Crystal record: CrFeGe2 (Fm-3m)

CrFeGe2 was built from MnFeSi2 (Fm-3m) by replacing Mn by Cr, then replacing Si by Ge.

Method
We optimised the atoms and lattice with plane-wave PBEsol in VASP, keeping the symmetry. For comparison we relaxed it with the machine-learned potential MACE-MPA-0.

Computing times, on virtual CPUs of a shared Intel Xeon server
Method | k-points | One run
PBEsol (VASP) | 12×12×12 | not given
MS-PBEl (VASP) | 12×12×12 | not given
RPA@PBEsol (VASP) | n/a | not given
MACE-MPA-0 | n/a | under 1 s on 1 CPU
PBEsol+DMFT (w2dynamics) | 10×10×10 | 11 min on 8 CPUs
One run is the wall time to compute the 4-atom cell from scratch, at fixed geometry with those k-points, plus any analysis of its bands, orbitals and charges, which differs between methods. The RPA's time for a cell covers about twenty starts of its program, on the primitive cell and several k-meshes, which count as one run. DMFT's k-points and times are for primitive cells, which can have fewer atoms, and one run covers its bands and all the iterations of its loop.

The orbital moments come from the runs for the magnetic anisotropy, which add spin-orbit coupling to each method's collinear density on a finer k-mesh than the one listed (in the first method, 13×13×13), with the spins along a cube axis. The element is Cr. Such a moment is a mean over its atoms, is positive along an atom's spin, and counts only what lies near the atom, in a way that differs between programs. In tests, PBEsol's were about right for Ni, but 25 to 40% below the measured ones for Fe and Co. Bulk CrFeGe2 (CrFeGe2) was computed with parallel spins. At its relaxed geometry under PBEsol, the lower of two antiparallel starts ends about 20 meV per magnetic atom higher, and no other order was tried.

Structure
{"space_group": "Fm-3m (No. 225)", "abc_angstrom": [5.826, 5.826, 5.826], "angles": [90, 90, 90], "sites": [["Ge", "8c", 0.25, 0.25, 0.25], ["Cr", "4a", 0, 0, 0], ["Fe", "4b", 0, 0, 0.5]]}

Properties
Property | PBEsol | MACE-MPA-0
Formation energy (eV/atom) | 0.062 | 0.156
Spin moment per atom (μB) | 0.45 | n/a
Volume per atom (Å³) | 12.36 | 12.94
Orbital moment of the most magnetic element (μB) | 0.019 | n/a

It has no band gap in PBEsol, and the states at the Fermi level are mainly Cr d and Fe d. rSCAN in the program GPAW has no result, as it didn't converge within the allowed steps. Dynamical mean-field theory (PBEsol+DMFT in w2dynamics; U = 4.5 eV and J = 0.7 eV on Cr d; U = 6.6 eV and J = 0.82 eV on Fe d) describes the paramagnet at 600 K. Such results depend on U and J. The paramagnet is a metal whose quasiparticles are damped, so its mass enhancement is rough. It has a mass enhancement of 2.2 and unscreened d moments of up to 1.4 μB.

Stability
At 0 K, MACE-MPA-0 finds it unstable, with imaginary vibration in a supercell of 32 atoms (down to 42i cm⁻¹). In PBEsol it is unstable against its elements. The RPA's numerical error is about 5 meV per atom in a crystal with a clear gap and 15 in one without (40 in a magnetic metal), or at times three times that, so it doesn't resolve smaller differences. Its formation energies count from magnetic elements whose own energies can be 0.1 to 0.2 eV per atom off. In RPA@PBEsol (VASP), at the PBEsol geometry and so with some strain energy, this crystal's formation energy from the elements is 0.180 eV/atom.